Orthorhombic TiMoCo2Si2 from first principles

The starting structure is that of VCoSi (Pnma), with V replaced by equal parts of Ti and Mo in one ordered arrangement.

PBE: plane-wave DFT (VASP), gave the structure
SevenNet-0: machine-learned potential, relaxed for itself
r2SCAN: meta-GGA DFT (VASP), at the PBE geometry

Computing times, on virtual CPUs of a shared server
Method | k-points | One run
PBE (VASP) | 8×5×4 | 4 min on 2 CPUs
r2SCAN (VASP) | 8×5×4 | 15 min on 2 CPUs
SevenNet-0 | n/a | under 1 s on 1 CPU
One run is the wall time to compute the 12-atom cell from scratch, at fixed geometry with those k-points, plus any analysis of its bands, orbitals and charges, which differs between methods.

The density of states is a broadened average over interpolated bands, and can be 20% or more from the value at the Fermi level itself. The properties listed below are for a state with no moment on Co.

The crystal is orthorhombic (Pmn21). Its primitive cell in POSCAR format:
TiMoCo2Si2
1.0
3.5901 0 0
0 6.1219 0
0 0 6.9605
Si Ti Co Mo
4 2 4 2
Direct
0.5 0.9743 0.3803
0.5 0.4818 0.1214
0 0.5182 0.6214
0 0.0257 0.8803
0 0.2721 0.319
0.5 0.7279 0.819
0.5 0.1124 0.0644
0.5 0.6038 0.4387
0 0.8876 0.5644
0 0.3962 0.9387
0 0.7754 0.1762
0.5 0.2246 0.6762

Property | Method and value
Formation energy (eV/atom) | PBE gives −0.687, SevenNet-0 gives −0.741
Volume per atom (Å³) | PBE gives 12.75, SevenNet-0 gives 12.85
Bulk modulus (GPa) | SevenNet-0 gives 215
Density of states within 0.4 eV of E_F (states/eV per atom) | PBE gives 0.66, r2SCAN gives 0.57

It has no band gap in PBE, and the states at the Fermi level are mainly Co d and Mo d.

At 0 K, SevenNet-0 finds no imaginary vibration in a supercell of 24 atoms.